Monoclinic Pb8Sn2Se6TeS3 from first principles

Pb8Sn2Se6TeS3 was built from Pb4SnSe3Te2 (R3m; itself made from Pb4SnSe5 by substitution) by replacing 75% of the Te by S in an ordered pattern.

The geometry is from PBEsol (VASP, 450 eV cutoff) under symmetry constraints. Single-point runs followed with the hybrid HSE06 (VASP). Values from the machine-learned potential PET-OMAD-S follow a separate relaxation.

Computing times, on virtual CPUs of a shared Intel Xeon server
Method | k-points | One run
PBEsol (VASP) | 5×3×1 | not given
r2SCAN (GPAW) | 5×3×1 | 38 min on 8 CPUs
MN15 (VASP) | 3×2×1 | not given
HSE06 (VASP) | 3×2×1 | not given
PET-OMAD-S | n/a | under 1 s on 1 CPU
One run is the wall time to compute the 20-atom cell from scratch, at fixed geometry with those k-points, plus any analysis of its bands, orbitals and charges, which differs between methods.

Spin-orbit coupling is left out of the properties listed below, though the crystal holds Pb and Te. The formation energy's elemental references include the S8 molecule.

The crystal is monoclinic (Pm). Its primitive cell in fractional coordinates:
a, b, c = 4.284, 7.388, 17.655 Å; α, β, γ = 98.11°, 90°, 90°
Se 0 0.6982 0.0965
Se 0.5 0.2 0.0976
Se 0 0.1018 0.3027
Se 0.5 0.5999 0.3006
Se 0 0.2993 0.9001
Se 0.5 0.8036 0.9093
Sn 0 0.0043 0.0027
Sn 0.5 0.4961 0.9998
S 0.5 0.998 0.4942
S 0 0.5023 0.5023
S 0 0.9001 0.6968
Te 0.5 0.3996 0.698
Pb 0.5 0.0832 0.7986
Pb 0 0.6162 0.8058
Pb 0 0.1811 0.5904
Pb 0.5 0.7121 0.5955
Pb 0 0.7975 0.403
Pb 0.5 0.3061 0.4058
Pb 0.5 0.9007 0.2002
Pb 0 0.4001 0.2002

At 0 K, PET-OMAD-S finds no imaginary vibration in a supercell of 40 atoms. Its PBEsol energy of mixing from Pb4SnSe3Te2 and Pb4SnSe3S2 in the R3m structure is +8 meV/atom.

Method | Band gap (eV) | Formation energy (eV/atom) | Volume per atom (Å³) | Bulk modulus (GPa)
PBEsol | 0.00 | −0.496 | 27.66 | n/a
HSE06 | 0.34 | n/a | n/a | n/a
PET-OMAD-S | n/a | −0.492 | 27.69 | 48

It has no band gap in PBEsol.